Pb3ZnSe4 (R-3m)

The starting structure is that of Pb3CdSe4 (R-3m), with Cd replaced by Zn.

We optimised the atoms and lattice with plane-wave PBEsol in VASP, keeping the symmetry. We then ran mBJ (VASP) on the result. For comparison we relaxed it with the machine-learned potential PET-MAD-S 1.6.

Computing times, on virtual CPUs of a shared server
Method | k-points | One run
PBEsol (VASP) | 7×7×7 | 3.1 min on 2 CPUs
mBJ (VASP) | 7×7×7 | 18 min on 4 CPUs
PET-MAD-S 1.6 | n/a | under 1 s on 1 CPU
One run is the wall time to compute the 8-atom cell from scratch, at fixed geometry with those k-points, plus any analysis of its bands, orbitals and charges, which differs between methods.

A machine-learned potential finds that this structure, once disturbed, distorts and gains at least 35 meV per atom. Spin-orbit coupling is left out of the properties listed below, though the crystal holds Pb.

Trigonal, R-3m (No. 166, hexagonal axes), with a = 4.156 Å, c = 41.160 Å
Zn 3a (0, 0, 0)
Se 6c (0, 0, 0.1221), 6c (0, 0, 0.3656)
Pb 6c (0, 0, 0.2555), 3b (0, 0, 1/2)

Zn has 6 Se at 2.74 Å; Pb has 6 Se at 3.01 to 3.05 Å.

Method | Band gap (eV) | Formation energy (eV/atom) | Volume per atom (Å³)
PBEsol | 0.00 | −0.472 | 25.65
mBJ | 0.62 | n/a | n/a
PET-MAD-S 1.6 | n/a | −0.614 | 26.54

It has no band gap in PBEsol.

At 0 K, PET-MAD-S 1.6 finds it unstable against strain.